Relaxed structures: In4P3Sb

In In4P3Sb, one In atom in 16 (site 1 of 8) was replaced by Al, Sn or Pb. All runs used one cell of 32 atoms, in which the atoms and the lattice relaxed.

In4P3Sb (P1), relaxed in r2SCAN:
32
Lattice="1.9042 -4.2788 -7.1797 1.904 4.2785 -7.1795 12.6489 -2.1395 7.1603" pbc="T T T"
Sb 7.521 -0.001 -10.776
P 3.288 0 -9.305
In 5.795 0 -8.594
P 10.256 0 -7.515
P 6.531 -2.14 -7.329
P 6.531 2.139 -7.329
In 9.059 -2.139 -6.618
Sb 2.415 -2.139 -5.779
Sb 2.415 2.14 -5.779
P 13.228 -2.14 -5.464
In 5.138 -2.14 -5.229
In 5.138 2.138 -5.229
In 15.67 -2.139 -4.675
P 9.295 -2.139 -4.008
P 9.295 2.139 -4.007
Sb 5.617 -0.001 -3.596
In 11.763 -2.14 -3.34
In 8.311 -4.279 -2.923
In 8.311 0 -2.923
P 1.384 0 -2.126
P 12.22 -4.279 -1.928
P 12.22 0 -1.928
In 14.724 -4.279 -1.358
In 3.891 0 -1.415
In 14.724 0 -1.358
P 8.352 0 -0.336
In 10.859 -4.279 0.318
In 10.859 0 0.318
In 7.155 -2.139 0.561
P 11.324 -2.14 1.716
In 13.766 -2.139 2.505
In 9.859 -2.14 3.84

In4P3Sb (P1), relaxed in PBEsol:
32
Lattice="1.8982 -4.2508 -7.1509 1.898 4.2502 -7.1506 12.5878 -2.1254 7.1259" pbc="T T T"
Sb 7.49 -0.002 -10.725
P 3.27 0 -9.261
In 5.76 -0.001 -8.559
P 10.217 0 -7.488
P 6.511 -2.126 -7.311
P 6.511 2.125 -7.311
In 9.024 -2.125 -6.599
Sb 2.416 -2.125 -5.758
Sb 2.416 2.126 -5.758
P 13.173 -2.126 -5.443
In 5.129 -2.127 -5.219
In 5.129 2.124 -5.219
In 15.599 -2.125 -4.651
P 9.248 -2.125 -4.002
P 9.248 2.125 -4.002
Sb 5.592 -0.001 -3.574
In 11.706 -2.126 -3.334
In 8.281 -4.25 -2.91
In 8.281 0 -2.91
P 1.371 0 -2.111
P 12.153 -4.251 -1.926
P 12.153 -0.001 -1.926
In 14.643 -4.251 -1.36
In 3.862 0 -1.408
In 14.643 0 -1.36
P 8.319 0 -0.337
In 10.813 -4.251 0.314
In 10.813 -0.001 0.314
In 7.126 -2.125 0.552
P 11.275 -2.126 1.708
In 13.701 -2.125 2.499
In 9.807 -2.126 3.816

Al substituting for In (site 1 of 8) in In4P3Sb (P1), 1 in 16, relaxed in r2SCAN:
32
Lattice="1.8979 -4.2581 -7.1418 1.8974 4.2578 -7.1417 12.5937 -2.1296 7.1193" pbc="T T T"
Sb 7.495 0.004 -10.718
P 3.256 0.011 -9.27
In 5.764 0.001 -8.554
P 10.218 -0.004 -7.475
P 6.505 -2.137 -7.293
P 6.532 2.137 -7.306
In 9.041 -2.144 -6.589
Sb 2.378 -2.125 -5.731
Sb 2.456 2.125 -5.739
P 13.139 -2.234 -5.51
In 5.106 -2.12 -5.199
In 5.173 2.117 -5.195
In 15.575 -2.16 -4.68
P 9.263 -2.127 -3.991
P 9.256 2.128 -3.989
Sb 5.618 -0.008 -3.548
In 11.721 -2.134 -3.324
In 8.284 -4.255 -2.908
In 8.311 -0.003 -2.876
P 1.344 -0.01 -2.133
P 12.176 -4.258 -1.916
P 12.089 -0.001 -1.823
In 3.843 -0.001 -1.416
In 14.67 -4.256 -1.346
In 14.618 -0.003 -1.334
P 8.45 0.004 -0.293
In 10.818 -4.261 0.311
Al 10.796 0.001 0.308
In 7.161 -2.114 0.551
P 11.23 -2.026 1.629
In 13.662 -2.099 2.457
In 9.818 -2.125 3.82

Al substituting for In (site 1 of 8) in In4P3Sb (P1), 1 in 16, relaxed in PBEsol:
32
Lattice="1.8932 -4.2314 -7.1154 1.8926 4.2307 -7.1152 12.5369 -2.1162 7.0862" pbc="T T T"
Sb 7.467 0.005 -10.672
P 3.239 0.011 -9.23
In 5.73 0.001 -8.523
P 10.183 -0.004 -7.449
P 6.488 -2.124 -7.281
In 9.008 -2.131 -6.572
Sb 2.381 -2.11 -5.711
Sb 2.462 2.112 -5.721
P 13.091 -2.217 -5.489
In 5.1 -2.107 -5.196
In 5.172 2.1 -5.186
In 15.512 -2.148 -4.659
P 9.219 -2.113 -3.986
P 9.211 2.114 -3.984
Sb 5.596 -0.013 -3.526
In 11.669 -2.121 -3.321
In 8.257 -4.228 -2.895
In 8.284 -0.003 -2.862
P 1.33 -0.011 -2.12
P 12.114 -4.232 -1.915
P 12.027 -0.002 -1.828
In 3.812 -0.002 -1.411
In 14.595 -4.229 -1.348
In 14.54 -0.004 -1.337
P 8.416 0.005 -0.293
P 4.623 -2.108 -0.177
In 10.777 -4.235 0.309
Al 10.758 0.001 0.304
In 7.134 -2.1 0.541
P 11.184 -2.017 1.623
In 13.602 -2.083 2.451
In 9.77 -2.112 3.797

Sn substituting for In (site 1 of 8) in In4P3Sb (P1), 1 in 16, spin-polarized, relaxed in r2SCAN:
32
Lattice="1.9303 -4.2919 -7.2426 1.9307 4.2858 -7.2389 12.5865 -2.1407 7.1573" pbc="T T T"
Sb 7.523 -0.011 -10.886
P 3.326 -0.017 -9.394
In 5.833 -0.007 -8.668
P 10.247 -0.003 -7.624
P 6.545 -2.15 -7.385
P 6.54 2.142 -7.39
In 9.079 -2.141 -6.689
Sb 2.408 2.142 -5.871
Sb 2.42 -2.142 -5.832
P 13.199 -2.133 -5.533
In 5.151 -2.138 -5.273
In 5.135 2.133 -5.285
In 15.665 -2.151 -4.772
P 9.27 -2.154 -4.076
P 9.271 2.15 -4.076
Sb 5.623 0.003 -3.624
In 11.732 -2.167 -3.423
In 8.289 -4.293 -2.981
In 8.333 0 -2.973
P 1.395 0.008 -2.157
P 12.219 -0.004 -2.086
P 12.19 -4.292 -1.988
In 14.716 -0.004 -1.475
In 14.698 -4.292 -1.428
In 3.9 0.003 -1.428
P 8.352 0 -0.364
Sn 10.899 0.01 0.243
In 10.816 -4.286 0.259
In 7.144 -2.15 0.55
P 11.265 -2.146 1.698
In 13.726 -2.134 2.465
In 9.802 -2.123 3.815

Sn substituting for In (site 1 of 8) in In4P3Sb (P1), 1 in 16, spin-polarized, relaxed in PBEsol:
32
Lattice="1.9223 -4.2668 -7.2062 1.9226 4.2664 -7.2058 12.4974 -2.1326 7.114" pbc="T T T"
Sb 7.476 -0.007 -10.832
P 3.302 -0.014 -9.343
In 5.792 -0.002 -8.626
P 10.184 0 -7.594
P 6.51 -2.134 -7.359
P 6.506 2.135 -7.365
In 9.027 -2.126 -6.667
Sb 2.415 -2.13 -5.803
Sb 2.401 2.129 -5.846
P 13.121 -2.121 -5.515
In 5.117 2.121 -5.264
In 5.135 -2.122 -5.25
In 15.572 -2.14 -4.752
P 9.199 -2.141 -4.07
P 9.2 2.142 -4.072
Sb 5.59 0.005 -3.598
In 11.65 -2.156 -3.421
In 8.24 -4.268 -2.968
In 8.292 0.002 -2.959
P 1.378 0.009 -2.139
P 12.122 0.001 -2.083
P 12.097 -4.266 -1.989
In 14.607 -0.003 -1.48
In 14.59 -4.267 -1.428
In 3.865 0.004 -1.419
P 8.301 0.001 -0.367
Sn 10.834 0.003 0.237
In 10.749 -4.266 0.251
In 7.101 -2.139 0.537
P 11.193 -2.142 1.688
In 13.638 -2.126 2.453
In 9.727 -2.109 3.785

Pb substituting for In (site 1 of 8) in In4P3Sb (P1), 1 in 16, spin-polarized, relaxed in r2SCAN:
32
Lattice="1.9211 -4.3048 -7.23 1.921 4.3052 -7.2302 12.6621 -2.1529 7.1843" pbc="T T T"
Sb 7.539 -0.01 -10.865
P 3.331 -0.01 -9.367
In 5.836 -0.002 -8.651
P 10.276 0.003 -7.589
P 6.557 -2.147 -7.377
P 6.533 2.147 -7.37
In 9.082 -2.142 -6.668
Sb 2.448 -2.152 -5.833
Sb 2.372 2.153 -5.843
P 13.281 -2.049 -5.457
In 5.171 -2.154 -5.264
In 5.106 2.152 -5.277
In 15.737 -2.127 -4.716
P 9.305 -2.156 -4.045
P 9.31 2.156 -4.046
Sb 5.621 0.008 -3.639
In 11.774 -2.165 -3.389
In 8.318 -4.308 -2.958
In 8.324 0.003 -2.966
P 1.419 0.011 -2.132
P 12.327 0.001 -2.097
P 12.248 -4.305 -1.963
In 14.764 -4.306 -1.399
In 3.93 0.002 -1.416
In 14.802 0.001 -1.428
P 8.281 -0.004 -0.372
In 10.863 -4.304 0.287
Pb 10.942 -0.003 0.296
In 7.145 -2.163 0.564
P 11.367 -2.258 1.777
In 13.822 -2.177 2.519
In 9.857 -2.139 3.84

Pb substituting for In (site 1 of 8) in In4P3Sb (P1), 1 in 16, spin-polarized, relaxed in PBEsol:
32
Lattice="1.9127 -4.2833 -7.1942 1.9124 4.2825 -7.1937 12.5754 -2.1414 7.1401" pbc="T T T"
Sb 7.491 -0.014 -10.809
P 3.306 -0.012 -9.311
In 5.796 -0.003 -8.606
P 10.215 0.003 -7.556
P 6.524 -2.138 -7.351
P 6.499 2.136 -7.343
In 9.033 -2.133 -6.644
Sb 2.443 -2.141 -5.802
Sb 2.36 2.143 -5.815
P 13.201 -2.041 -5.435
In 5.082 2.139 -5.258
In 5.155 -2.144 -5.241
In 15.644 -2.115 -4.691
P 9.236 -2.146 -4.036
P 9.243 2.146 -4.037
Sb 5.586 0.009 -3.617
In 11.694 -2.158 -3.384
In 8.28 0.004 -2.952
In 8.267 -4.287 -2.946
P 1.403 0.012 -2.113
P 12.232 -0.001 -2.097
P 12.158 -4.284 -1.963
In 14.658 -4.285 -1.397
In 3.898 0.001 -1.408
In 14.694 0.001 -1.433
P 8.239 -0.004 -0.371
In 10.797 -4.281 0.281
Pb 10.883 -0.001 0.29
In 7.103 -2.151 0.552
P 11.296 -2.242 1.76
In 13.736 -2.166 2.507
In 9.787 -2.126 3.808
